Relaxed structures: TiO2

A uniaxial stress strained TiO2 along [001]. Positive strain is tensile. The atoms and the rest of the lattice relaxed, so that the only stress is the imposed one.

TiO2 (C2/m), +1.2% uniaxial strain along [001], relaxed in PBE (VASP):
{"group": "C2/m", "cell": {"a": 12.257, "b": 3.751, "c": 6.705, "beta": 107.42}, "sites": [["O", "4i", 0.058, 0, 0.3707], ["O", "4i", 0.1316, 0, 0.0023], ["O", "4i", 0.1396, 0.5, 0.7075], ["O", "4i", 0.2346, 0.5, 0.3438], ["Ti", "4i", 0.1013, 0, 0.7115], ["Ti", "4i", 0.1923, 0, 0.279]]}

TiO2 (C2/m), +1.2% uniaxial strain along [001], relaxed in AM05 (SIESTA):
{"group": "C2/m", "cell": {"a": 12.17, "b": 3.726, "c": 6.632, "beta": 107.49}, "sites": [["O", "4i", 0.058, 0, 0.3714], ["O", "4i", 0.1321, 0, 0.0023], ["O", "4i", 0.1398, 0.5, 0.7062], ["O", "4i", 0.235, 0.5, 0.3468], ["Ti", "4i", 0.1017, 0, 0.7103], ["Ti", "4i", 0.1927, 0, 0.2808]]}

TiO2 (C2/m), +2.4% uniaxial strain along [001], relaxed in PBE (VASP):
{"group": "C2/m", "cell": {"a": 12.216, "b": 3.743, "c": 6.785, "beta": 107.72}, "sites": [["O", "4i", 0.0581, 0, 0.3715], ["O", "4i", 0.1306, 0, 0.0007], ["O", "4i", 0.1403, 0.5, 0.708], ["O", "4i", 0.2334, 0.5, 0.3405], ["Ti", "4i", 0.1018, 0, 0.7126], ["Ti", "4i", 0.1906, 0, 0.2753]]}

TiO2 (C2/m), +2.4% uniaxial strain along [001], relaxed in AM05 (SIESTA):
{"group": "C2/m", "cell": {"a": 12.135, "b": 3.718, "c": 6.711, "beta": 107.93}, "sites": [["O", "4i", 0.0579, 0, 0.3725], ["O", "4i", 0.1311, 0, 0.001], ["O", "4i", 0.1407, 0.5, 0.707], ["O", "4i", 0.2338, 0.5, 0.3444], ["Ti", "4i", 0.1024, 0, 0.7116], ["Ti", "4i", 0.191, 0, 0.2779]]}

TiO2 (C2/m), +3.6% uniaxial strain along [001], relaxed in PBE (VASP):
{"group": "C2/m", "cell": {"a": 12.157, "b": 3.739, "c": 6.864, "beta": 107.83}, "sites": [["O", "4i", 0.0586, 0, 0.3726], ["O", "4i", 0.1292, 0, 0.9979], ["O", "4i", 0.1408, 0.5, 0.7082], ["O", "4i", 0.2317, 0.5, 0.3347], ["Ti", "4i", 0.1022, 0, 0.7129], ["Ti", "4i", 0.1889, 0, 0.2698]]}

TiO2 (C2/m), +3.6% uniaxial strain along [001], relaxed in AM05 (SIESTA):
{"group": "C2/m", "cell": {"a": 12.096, "b": 3.711, "c": 6.789, "beta": 108.29}, "sites": [["O", "4i", 0.058, 0, 0.3733], ["O", "4i", 0.1301, 0, 0.9995], ["O", "4i", 0.1414, 0.5, 0.7076], ["O", "4i", 0.2325, 0.5, 0.3413], ["Ti", "4i", 0.1028, 0, 0.7128], ["Ti", "4i", 0.1894, 0, 0.2744]]}

TiO2 (C2/m), +3.6% uniaxial strain along [001], other dimensions held, relaxed in PBE (VASP):
{"group": "C2/m", "cell": {"a": 12.327, "b": 3.76, "c": 6.864, "beta": 107.57}, "sites": [["O", "4i", 0.0576, 0, 0.3692], ["O", "4i", 0.1315, 0, 0.0001], ["O", "4i", 0.1407, 0.5, 0.7077], ["O", "4i", 0.2334, 0.5, 0.3369], ["Ti", "4i", 0.1014, 0, 0.7135], ["Ti", "4i", 0.1902, 0, 0.2723]]}

TiO2 (C2/m), +3.6% uniaxial strain along [001], other dimensions held, relaxed in AM05 (SIESTA):
{"group": "C2/m", "cell": {"a": 12.234, "b": 3.735, "c": 6.789, "beta": 107.53}, "sites": [["O", "4i", 0.0576, 0, 0.3704], ["O", "4i", 0.1325, 0, 0.0009], ["O", "4i", 0.1407, 0.5, 0.7068], ["O", "4i", 0.2343, 0.5, 0.3415], ["Ti", "4i", 0.1018, 0, 0.7127], ["Ti", "4i", 0.1908, 0, 0.2751]]}
